Sn4PbGeSi2 (Cm)

This crystal was modelled from Sn2GeSi (C2/m; itself made from Sn by substitution) by replacing 50% of the Ge by Pb in an ordered pattern.

Method
Structure relaxed by r2SCAN in our DFT code. Relaxed separately: the hybrid HSE06 (our DFT code), PBEsol (our DFT code) and the machine-learned potential MACE-MPA-0.

Computing times, on virtual CPUs of a shared AMD EPYC server
Method | k-points | One run
r2SCAN (our DFT code) | 9×9×5 | 3.6 min on 1 CPU
PBEsol (our DFT code) | 9×9×5 | 2.5 min on 1 CPU
MGGAC (VASP) | 9×9×5 | not given
LAK (VASP) | 9×9×5 | not given
HSE06 (our DFT code) | 9×9×5 | 1.7 min on 12 CPUs
HISS (our DFT code) | 9×9×5 | 98 s on 12 CPUs
MACE-MPA-0 | n/a | under 1 s on 1 CPU
One run is the wall time to compute the 8-atom cell from scratch, at fixed geometry with those k-points, plus any analysis of its bands, orbitals and charges, which differs between methods.

HSE06 tends to make a metal's bands too wide and its moments too large, so a GGA is often nearer to measurement. The density of states is a broadened average over interpolated bands, and can be 20% or more from the value at the Fermi level itself.

Properties
Method | Formation energy (eV/atom) | Volume per atom (Å³) | Bulk modulus (GPa) | Density of states within 0.4 eV of E_F (states/eV per atom)
r2SCAN | 0.170 | 29.95 | n/a | 0.12
HSE06 | 0.183 | 29.79 | n/a | 0.07
PBEsol | 0.171 | 29.61 | n/a | 0.17
MACE-MPA-0 | 0.143 | 29.92 | 44 | n/a

It has no band gap in r2SCAN. It has none in HSE06 or HISS either. The tight-binding model GFN1-xTB has no result, as it failed a test of convergence.

Stability
At 0 K, r2SCAN finds no imaginary vibration at the zone centre. In r2SCAN it is unstable against its elements.

Structure
The crystal is monoclinic (Cm). Its primitive cell in extended XYZ format, in Å:
8
Lattice="7.279 -2.1772 0.0024 7.279 2.1772 0.0024 -1.3209 0 7.5591" pbc="T T T"
Si 2.151 0 7.052
Si 11.317 0 0.609
Pb -0.493 0 6.575
Ge 13.68 0 1.126
Sn 5.991 0 4.953
Sn 7.15 0 2.426
Sn 9.946 0 2.898
Sn 3.207 0 4.617